Relaxed structures: HfRhPtPd

In HfRhPtPd, every Rh atom was replaced by Ni, Cu or Ag. Each began in the structure of HfRhPtPd, and the atoms and the lattice relaxed within its symmetry.

HfRhPtPd (Pmmm), relaxed in PBEsol:
{"group": "Pmmm", "cell": {"a": 3.898, "b": 3.921, "c": 4.007}, "sites": [["Hf", "1a", 0, 0, 0], ["Pd", "1g", 0, 0.5, 0.5], ["Pt", "1d", 0.5, 0, 0.5], ["Rh", "1f", 0.5, 0.5, 0]]}

HfNiPtPd (Pmmm), relaxed in PBEsol:
{"group": "Pmmm", "cell": {"a": 3.871, "b": 3.888, "c": 3.899}, "sites": [["Hf", "1a", 0, 0, 0], ["Ni", "1g", 0, 0.5, 0.5], ["Pd", "1d", 0.5, 0, 0.5], ["Pt", "1f", 0.5, 0.5, 0]]}

HfCuPtPd (Pmmm), relaxed in PBEsol:
{"group": "Pmmm", "cell": {"a": 3.826, "b": 3.981, "c": 3.991}, "sites": [["Cu", "1g", 0, 0.5, 0.5], ["Hf", "1a", 0, 0, 0], ["Pd", "1d", 0.5, 0, 0.5], ["Pt", "1f", 0.5, 0.5, 0]]}

HfAgPtPd (Pmmm), relaxed in PBEsol:
{"group": "Pmmm", "cell": {"a": 3.722, "b": 4.082, "c": 4.32}, "sites": [["Ag", "1g", 0, 0.5, 0.5], ["Hf", "1a", 0, 0, 0], ["Pd", "1d", 0.5, 0, 0.5], ["Pt", "1f", 0.5, 0.5, 0]]}

HfNiPtPd (Pmmm), held on the lattice of HfRhPtPd, spin-polarized, relaxed in r2SCAN:
{"group": "Pmmm", "cell": {"a": 3.917, "b": 3.948, "c": 4.029}, "sites": [["Hf", "1a", 0, 0, 0], ["Ni", "1f", 0.5, 0.5, 0], ["Pd", "1g", 0, 0.5, 0.5], ["Pt", "1d", 0.5, 0, 0.5]]}

HfNiPtPd (Pmmm), held on the lattice of HfRhPtPd, spin-polarized, relaxed in PBEsol:
{"group": "Pmmm", "cell": {"a": 3.898, "b": 3.921, "c": 4.007}, "sites": [["Hf", "1a", 0, 0, 0], ["Ni", "1f", 0.5, 0.5, 0], ["Pd", "1g", 0, 0.5, 0.5], ["Pt", "1d", 0.5, 0, 0.5]]}
